Computed properties of Ge2TiO6 (I4/mmm)

Ge2TiO6 was modelled from Hf2ZrO6 (I4/mmm; itself made from HfO2 by substitution) by replacing Zr by Ti, then replacing Hf by Ge.

How was it computed?
VASP relaxed the cell in PBEsol, with PBE PAW potentials (O, Ti_sv, Ge_d), a 520 eV cutoff, Gaussian smearing of 0.1 eV. A copy was also relaxed with the machine-learned potential MACE-MPA-0.

Computing times, on virtual CPUs of a shared server
Method | k-points | One run
PBEsol (VASP) | 9×9×9 | 4.2 min on 1 CPU
r2SCAN (VASP) | 9×9×9 | 4 min on 4 CPUs
MACE-MPA-0 | n/a | under 1 s on 1 CPU
One run is the wall time to compute the 9-atom cell from scratch, at fixed geometry with those k-points, plus any analysis of its bands, orbitals and charges, which differs between methods.

A machine-learned potential finds that this structure, once disturbed, distorts and gains at least 456 meV per atom.

What does the calculation predict?
Formation energy (eV/atom): PBEsol gives −1.709, MACE-MPA-0 gives −1.790
Volume per atom (Å³): PBEsol gives 9.11, MACE-MPA-0 gives 9.29

It has no band gap in PBEsol, and the states at the Fermi level are mainly O p.

What is known of its stability?
At 0 K, MACE-MPA-0 finds it unstable, with imaginary vibration at the zone centre (down to 157i cm⁻¹).

Where are the atoms?
The crystal is tetragonal (I4/mmm). Its primitive cell in fractional coordinates:
a, b, c = 3.381, 3.381, 7.558 Å; α, β, γ = 102.92°, 77.08°, 90°
O 0.5843 0.9157 0.8314
O 0.75 0.75 0.5
O 0.9157 0.5843 0.1686
O 0.0843 0.4157 0.8314
O 0.25 0.25 0.5
O 0.4157 0.0843 0.1686
Ti 0.5 0.5 0
Ge 0.8333 0.1667 0.3335
Ge 0.1667 0.8333 0.6665